Computed properties of ZrTi6Sn3Si (R3m)

ZrTi6Sn3Si was derived from ZrTi6Sn4 (R-3m) by replacing 25% of the Sn by Si in an ordered pattern.

VASP relaxed the cell in r2SCAN, with PBE PAW potentials (Si, Ti_sv, Zr_sv, Sn_d), a 450 eV cutoff, Gaussian smearing of 0.1 eV. A copy was also relaxed with PBEsol (VASP) and the machine-learned potential PET-OMAD-S.

Computing times, on virtual CPUs of a shared Intel Xeon server
Method | k-points | One run
r2SCAN (VASP) | 7×7×7 | 2.6 min on 8 CPUs
PBEsol (VASP) | 7×7×7 | 3.8 min on 2 CPUs
OFR2 (VASP) | 7×7×7 | 3.3 min on 4 CPUs
PET-OMAD-S | n/a | under 1 s on 1 CPU
One run is the wall time to compute the 11-atom cell from scratch, at fixed geometry with those k-points, plus any analysis of its bands, orbitals and charges, which differs between methods.

The density of states is a broadened average over interpolated bands, and can be 20% or more from the value at the Fermi level itself.

The crystal is trigonal (R3m). Its primitive cell in POSCAR format:
ZrTi6Sn3Si
1.0
2.8237 -4.8907 0
5.6473 0 0
-2.8237 1.6302 7.3386
Ti Zr Si Sn
6 1 1 3
Direct
0.6046 0.1149 0.3241
0.3887 0.8882 0.6656
0.6046 0.6046 0.3241
0.3887 0.3887 0.6656
0.1149 0.6046 0.3241
0.8882 0.3887 0.6656
0.0071 0.0071 0.0214
0.1264 0.1264 0.3792
0.8788 0.8788 0.6364
0.3313 0.3313 0.994
0.6666 0.6666 0.9997

Property | r2SCAN | PBEsol | PET-OMAD-S
Formation energy (eV/atom) | −0.508 | −0.540 | −0.550
Volume per atom (Å³) | 18.43 | 17.87 | 17.83
Bulk modulus (GPa) | n/a | n/a | 115
Density of states within 0.4 eV of E_F (states/eV per atom) | 0.86 | 0.95 | n/a

It has no band gap in r2SCAN, and the states at the Fermi level are mainly Ti d.

At 0 K, PET-OMAD-S finds no imaginary vibration in a supercell of 44 atoms. Its r2SCAN energy of mixing from ZrTi6Sn4 and ZrTi6Si4 in the R-3m structure is −15 meV/atom.